Y12Ni6In (Im-3)

The starting structure is Materials Project mp-1207989.

Method
VASP relaxed the atoms and the lattice in PBE, with PBE PAW potentials (Ni_pv, Y_sv, In_d), a 520 eV cutoff, Gaussian smearing of 0.1 eV and 4×4×4 k-points along the computed cell's own vectors. The spins are collinear and spin–orbit coupling is left out, so no moment has an orbital part. An atom's moment is the part within a sphere round it, so the atoms' moments needn't add up to the cell's.

Computing times, on virtual CPUs of a shared server
Method | k-points | Work | Runs | Total CPU time
PBE (VASP) | 4×4×4 | 1 cell of 19 atoms, relaxed | 4 | 5.9 h
A total includes any relaxation, mostly from another method's geometry, and further runs for band edges, spin states, other properties or references, whose cells and meshes can differ.

The PBE formation energy is against the pure elements, each relaxed by the same method, and has no fitted corrections. In a test on known compounds, such values lay typically 0.05 eV per atom from measured enthalpies, and over 0.18 in one case of ten. It doesn't show whether the crystal is stable against other compounds.

Structure
The crystal is cubic, Im-3 (No. 204), with a = 9.723 Å. These and the sites are of the conventional cell, and the computed one has 19 atoms.

Element | Site | Position | Spin moment in PBE (μB)
Ni | 12e | 0, 0.1224, 1/2 | 0.00
Y | 24g | 0, 0.3027, 0.1875 | 0.00
In | 2a | 0, 0, 0 | 0.00

Results
Property | Method and value
Net spin moment of the 19-atom cell | PBE gives 0.00 μB
Formation energy | PBE gives −0.372 eV/atom
Volume | PBE gives 24.19 Å³ per atom

In PBE the state given has no atom with a moment of 0.1 μB or more, and no gap or one of under 0.1 eV. Its spins started with sizes of 1.5 μB on Ni. The crystal was first relaxed from a start with parallel spins, and two other patterns of signs were then tried at that geometry. Both ended with much the same moments as the first. An order that wasn't tried may lie lower. The relaxation kept the symmetry of the atoms and their starting spins. Any distortions of under 0.02 Å were then averaged out.